Computed properties of WMoS3Te (P-6m2)

The starting structure is that of WS2 (P6_3/mmc), with 1/2 of the W replaced by Mo and 1/4 of the S replaced by Te in one ordered arrangement.

Method
PBE+D3(BJ): plane-wave DFT (VASP), gave the structure
RPBE: plane-wave DFT (GPAW), at the PBE+D3(BJ) geometry

Computing times, on virtual CPUs of a shared server
Method | k-points | One run
PBE+D3(BJ) (VASP) | 11×11×1 | not given
RPBE (GPAW) | 11×11×1 | 3.7 min on 2 CPUs
One run is the wall time to compute the 12-atom cell from scratch, at fixed geometry with those k-points, plus any analysis of its bands, orbitals and charges, which differs between methods.

Spin-orbit coupling is left out of the properties listed below, though the crystal holds Te and W. The formation energy's elemental references include the S8 molecule.

Structure
The crystal is hexagonal (P-6m2). Its primitive cell in POSCAR format:
WMoS3Te
1.0
1.6135 2.7947 0
-3.227 0 0
0 0 25.1102
S Mo Te W
6 2 2 2
Direct
0.6667 0.3333 0.1992
0.6667 0.3333 0.3227
0.6667 0.3333 0.6773
0.3333 0.6667 0.4387
0.6667 0.3333 0.8008
0.3333 0.6667 0.5613
0.6667 0.3333 0
0.6667 0.3333 0.5
0.3333 0.6667 0.923
0.3333 0.6667 0.077
0.3333 0.6667 0.261
0.3333 0.6667 0.739

W has 6 S at 2.42 Å.

Properties
Property | Method and value
Band gap (eV) | PBE+D3(BJ) gives 0.00, RPBE gives 0.11
Formation energy (eV/atom) | PBE+D3(BJ) gives −0.737
Volume per atom (Å³) | PBE+D3(BJ) gives 18.87

It has no band gap in PBE+D3(BJ).